Relaxed structures: LiMnAsO

In LiMnAsO, every As atom was replaced by P, Sb or Bi. Each began in the structure of LiMnAsO, and the atoms and the lattice relaxed within its symmetry.

LiMnAsO (Pmma), spin-polarized, unstable to distortion according to a learned potential, relaxed in PBEsol (VASP):
{"group": "Pmma", "cell": {"a": 5.551, "b": 3.098, "c": 6.357}, "sites": [["As", "2e", 0.25, 0, 0.7758], ["Li", "2e", 0.25, 0, 0.3559], ["Mn", "2b", 0, 0.5, 0], ["O", "2f", 0.25, 0.5, 0.1964]]}

LiMnAsO (Pmma), spin-polarized, unstable to distortion according to a learned potential, relaxed in WC (Quantum ESPRESSO):
{"group": "Pmma", "cell": {"a": 5.569, "b": 3.112, "c": 6.362}, "sites": [["As", "2e", 0.25, 0, 0.775], ["Li", "2e", 0.25, 0, 0.3542], ["Mn", "2b", 0, 0.5, 0], ["O", "2f", 0.25, 0.5, 0.1959]]}

LiMnAsO (Pmma), spin-polarized, unstable to distortion according to a learned potential, relaxed in BEEF-vdW (VASP):
{"group": "Pmma", "cell": {"a": 5.699, "b": 3.183, "c": 6.378}, "sites": [["As", "2e", 0.25, 0, 0.7714], ["Li", "2e", 0.25, 0, 0.349], ["Mn", "2b", 0, 0.5, 0], ["O", "2f", 0.25, 0.5, 0.1972]]}

LiMnPO (Pmma), spin-polarized, relaxed in PBEsol (VASP):
{"group": "Pmma", "cell": {"a": 5.408, "b": 2.983, "c": 6.234}, "sites": [["Li", "2e", 0.25, 0, 0.3773], ["Mn", "2b", 0, 0.5, 0], ["O", "2f", 0.25, 0.5, 0.2063], ["P", "2e", 0.25, 0, 0.79]]}

LiMnPO (Pmma), spin-polarized, relaxed in BEEF-vdW (VASP):
{"group": "Pmma", "cell": {"a": 5.538, "b": 3.08, "c": 6.214}, "sites": [["Li", "2e", 0.25, 0, 0.3715], ["Mn", "2b", 0, 0.5, 0], ["O", "2f", 0.25, 0.5, 0.2087], ["P", "2e", 0.25, 0, 0.787]]}

LiMnSbO (Pmma), spin-polarized, unstable to distortion according to a learned potential, relaxed in PBEsol (VASP):
{"group": "Pmma", "cell": {"a": 5.856, "b": 3.248, "c": 6.651}, "sites": [["Li", "2e", 0.25, 0, 0.3163], ["Mn", "2b", 0, 0.5, 0], ["O", "2f", 0.25, 0.5, 0.175], ["Sb", "2e", 0.25, 0, 0.7505]]}

LiMnSbO (Pmma), spin-polarized, unstable to distortion according to a learned potential, relaxed in BEEF-vdW (VASP):
{"group": "Pmma", "cell": {"a": 6.034, "b": 3.304, "c": 6.729}, "sites": [["Li", "2e", 0.25, 0, 0.3065], ["Mn", "2b", 0, 0.5, 0], ["O", "2f", 0.25, 0.5, 0.1728], ["Sb", "2e", 0.25, 0, 0.7432]]}

LiMnBiO (Pmma), spin-polarized, unstable to distortion according to a learned potential, relaxed in PBEsol (VASP):
{"group": "Pmma", "cell": {"a": 5.978, "b": 3.343, "c": 6.734}, "sites": [["Bi", "2e", 0.25, 0, 0.7356], ["Li", "2e", 0.25, 0, 0.2931], ["Mn", "2b", 0, 0.5, 0], ["O", "2f", 0.25, 0.5, 0.1664]]}

LiMnBiO (Pmma), spin-polarized, unstable to distortion according to a learned potential, relaxed in WC (Quantum ESPRESSO):
{"group": "Pmma", "cell": {"a": 5.995, "b": 3.343, "c": 6.75}, "sites": [["Bi", "2e", 0.25, 0, 0.7343], ["Li", "2e", 0.25, 0, 0.2922], ["Mn", "2b", 0, 0.5, 0], ["O", "2f", 0.25, 0.5, 0.1655]]}

LiMnBiO (Pmma), spin-polarized, unstable to distortion according to a learned potential, relaxed in BEEF-vdW (VASP):
{"group": "Pmma", "cell": {"a": 6.185, "b": 3.387, "c": 6.889}, "sites": [["Bi", "2e", 0.25, 0, 0.7248], ["Li", "2e", 0.25, 0, 0.2808], ["Mn", "2b", 0, 0.5, 0], ["O", "2f", 0.25, 0.5, 0.161]]}

LiMnSbO (Pmma), held on the lattice of LiMnAsO, spin-polarized, relaxed in r2SCAN (VASP):
{"group": "Pmma", "cell": {"a": 5.673, "b": 3.162, "c": 6.355}, "sites": [["Li", "2e", 0.25, 0, 0.3245], ["Mn", "2b", 0, 0.5, 0], ["O", "2f", 0.25, 0.5, 0.1883], ["Sb", "2e", 0.25, 0, 0.7354]]}

LiMnSbO (Pmma), held on the lattice of LiMnAsO, spin-polarized, relaxed in PBEsol (VASP):
{"group": "Pmma", "cell": {"a": 5.552, "b": 3.098, "c": 6.357}, "sites": [["Li", "2e", 0.25, 0, 0.3332], ["Mn", "2b", 0, 0.5, 0], ["O", "2f", 0.25, 0.5, 0.1915], ["Sb", "2e", 0.25, 0, 0.7412]]}

LiMnSbO (Pmma), held on the lattice of LiMnAsO, spin-polarized, relaxed in BEEF-vdW (VASP):
{"group": "Pmma", "cell": {"a": 5.699, "b": 3.183, "c": 6.378}, "sites": [["Li", "2e", 0.25, 0, 0.3253], ["Mn", "2b", 0, 0.5, 0], ["O", "2f", 0.25, 0.5, 0.1915], ["Sb", "2e", 0.25, 0, 0.7371]]}
